Relaxed structures: NbC

Biaxial strain was applied to NbC in the (001) plane. Positive strain is tensile. The atoms and the rest of the lattice relaxed, so that the only stress is the imposed one.

NbC (Fm-3m), +0.75% biaxial strain in the (001) plane, relaxed in PBE (GPAW):
{"group": "I4/mmm", "cell": {"a": 3.189, "c": 4.464}, "sites": [["C", "2b", 0, 0, 0.5], ["Nb", "2a", 0, 0, 0]]}

NbC (Fm-3m), +1.5% biaxial strain in the (001) plane, relaxed in PBE (GPAW):
{"group": "I4/mmm", "cell": {"a": 3.213, "c": 4.454}, "sites": [["C", "2b", 0, 0, 0.5], ["Nb", "2a", 0, 0, 0]]}

NbC (Fm-3m), +2.25% biaxial strain in the (001) plane, relaxed in PBE (GPAW):
{"group": "I4/mmm", "cell": {"a": 3.236, "c": 4.443}, "sites": [["C", "2b", 0, 0, 0.5], ["Nb", "2a", 0, 0, 0]]}

NbC (Fm-3m), +2.25% biaxial strain in the (001) plane, other dimensions held, relaxed in PBE (GPAW):
{"group": "I4/mmm", "cell": {"a": 3.236, "c": 4.476}, "sites": [["C", "2b", 0, 0, 0.5], ["Nb", "2a", 0, 0, 0]]}
